Relaxed structures: Ti

The crystal structure of Ti at 2 GPa was changed from P6/mmm to hcp, fcc or bcc. The composition was held, and the atoms and the lattice relaxed at 2 GPa within each structure's symmetry.

Ti (P6/mmm), at 2 GPa, relaxed in r2SCAN (VASP):
{"group": "P6/mmm", "cell": {"a": 4.543, "c": 2.81}, "sites": [["Ti", "1a", 0, 0, 0], ["Ti", "2d", "1/3", "2/3", 0.5]]}

Ti (P6/mmm), at 2 GPa, relaxed in optB88-vdW (SIESTA):
{"group": "P6/mmm", "cell": {"a": 4.524, "c": 2.801}, "sites": [["Ti", "1a", 0, 0, 0], ["Ti", "2d", "1/3", "2/3", 0.5]]}

Ti (P63/mmc), at 2 GPa, relaxed in PBE (Quantum ESPRESSO):
{"group": "P6_3/mmc", "cell": {"a": 2.923, "c": 4.625}, "sites": [["Ti", "2c", "1/3", "2/3", 0.25]]}

Ti (P63/mmc), at 2 GPa, relaxed in r2SCAN (VASP):
{"group": "P6_3/mmc", "cell": {"a": 2.919, "c": 4.609}, "sites": [["Ti", "2c", "1/3", "2/3", 0.25]]}

Ti (P63/mmc), at 2 GPa, relaxed in optB88-vdW (SIESTA):
{"group": "P6_3/mmc", "cell": {"a": 2.909, "c": 4.589}, "sites": [["Ti", "2c", "1/3", "2/3", 0.25]]}

Ti (Fm-3m), at 2 GPa, relaxed in PBE (Quantum ESPRESSO):
{"group": "Fm-3m", "cell": {"a": 4.089}, "sites": [["Ti", "4a", 0, 0, 0]]}

Ti (Fm-3m), at 2 GPa, relaxed in r2SCAN (VASP):
{"group": "Fm-3m", "cell": {"a": 4.087}, "sites": [["Ti", "4a", 0, 0, 0]]}

Ti (Fm-3m), at 2 GPa, relaxed in optB88-vdW (SIESTA):
{"group": "Fm-3m", "cell": {"a": 4.064}, "sites": [["Ti", "4a", 0, 0, 0]]}

Ti (Im-3m), at 2 GPa, relaxed in PBE (Quantum ESPRESSO):
{"group": "Im-3m", "cell": {"a": 3.235}, "sites": [["Ti", "2a", 0, 0, 0]]}

Ti (Im-3m), at 2 GPa, relaxed in r2SCAN (VASP):
{"group": "Im-3m", "cell": {"a": 3.234}, "sites": [["Ti", "2a", 0, 0, 0]]}

Ti (Im-3m), at 2 GPa, relaxed in optB88-vdW (SIESTA):
{"group": "Im-3m", "cell": {"a": 3.216}, "sites": [["Ti", "2a", 0, 0, 0]]}
